Relaxed structures: ZnSe

Films of ZnSe with (110) faces were cut to different thicknesses. Each has the bulk's composition, and bare surfaces. The in-plane lattice was held at the bulk's, and all atoms relaxed.

ZnSe (F-43m), relaxed in PBE (GPAW):
{"group": "F-43m", "cell": {"a": 5.727}, "sites": [["Se", "4d", 0.25, 0.25, 0.75], ["Zn", "4a", 0, 0, 0]]}

The (110) surface of ZnSe (F-43m), 4.1 Å film, relaxed in PBE (GPAW):
4
Lattice="5.7269 0 0 0 4.0495 0 0 0 15.0292" pbc="T T F"
Se 1.643 0 6.315
Zn 2.652 2.025 7.197
Zn 5.516 0 7.832
Se 4.506 2.025 8.714

The (110) surface of ZnSe (F-43m), 8.1 Å film, relaxed in PBE (GPAW):
8
Lattice="5.7269 0 0 0 4.0495 0 0 0 19.0877" pbc="T T F"
Se 1.458 0 6.32
Zn 2.581 2.025 7.011
Zn 0.135 0 8.383
Se 4.416 2.025 8.595
Se 1.552 0 10.493
Zn 2.999 2.025 10.704
Zn 5.445 0 12.076
Se 4.321 2.025 12.768

The (110) surface of ZnSe (F-43m), 12.2 Å film, relaxed in PBE (GPAW):
12
Lattice="5.7269 0 0 0 4.0495 0 0 0 23.1462" pbc="T T F"
Se 1.41 0 6.333
Zn 2.542 2.025 6.998
Zn 0.103 0 8.415
Se 4.387 2.025 8.57
Se 1.5 0 10.515
Zn 2.944 2.025 10.612
Zn 0.081 0 12.534
Se 4.364 2.025 12.631
Se 1.524 0 14.576
Zn 2.966 2.025 14.731
Zn 5.405 0 16.148
Se 4.273 2.025 16.813

The (110) surface of ZnSe (F-43m), 16.2 Å film, relaxed in PBE (GPAW):
16
Lattice="5.7269 0 0 0 4.0495 0 0 0 27.2047" pbc="T T F"
Se 1.388 0 6.337
Zn 2.522 2.025 6.996
Zn 0.086 0 8.424
Se 4.369 2.025 8.565
Se 1.478 0 10.527
Zn 2.921 2.025 10.599
Zn 0.062 0 12.561
Se 4.355 2.025 12.609
Se 1.492 0 14.595
Zn 2.926 2.025 14.644
Zn 0.057 0 16.605
Se 4.341 2.025 16.677
Se 1.505 0 18.639
Zn 2.949 2.025 18.781
Zn 5.386 0 20.209
Se 4.251 2.025 20.867
